Relaxed structures: YScCl2

Sheets with different numbers of (001) layers were taken from layered YScCl2, stacked as in the bulk. Indices refer to the conventional cell of the ordered crystal (P2/m). On the hexagonal axes of the simpler crystal in which Sc and Y aren't told apart, (001) is of the type {0001}. Each sheet stands free in vacuum, and its atoms and in-plane lattice relaxed.

A sheet of YScCl2 (P2/m), 1 layer, relaxed in PBE+D3(BJ) (GPAW):
8
Lattice="3.5817 0 0 0 6.0643 0 0 0 19.1333" pbc="T T F"
Cl 1.791 1.032 6.478
Cl 0 4.118 6.519
Sc 0 2.102 8.027
Y 1.791 5.078 8.377
Y 1.791 2.798 10.757
Sc 0 5.773 11.106
Cl 0 3.757 12.614
Cl 1.791 0.779 12.655

A sheet of YScCl2 (P2/m), 2 layers, relaxed in PBE+D3(BJ) (GPAW):
16
Lattice="3.5807 0 0 0 6.0662 0 0 0 28.262" pbc="T T F"
Cl 1.79 0.942 6.455
Cl 0 4.025 6.495
Sc 0 2.011 8.007
Y 1.79 4.989 8.349
Y 1.79 2.722 10.734
Sc 0 5.7 11.075
Cl 1.79 0.704 12.617
Cl 0 3.687 12.582
Cl 1.79 2.92 15.645
Cl 0 6.003 15.68
Sc 0 3.99 17.187
Y 1.79 0.902 17.528
Y 1.79 4.701 19.913
Sc 0 1.613 20.255
Cl 1.79 2.682 21.807
Cl 0 5.665 21.767
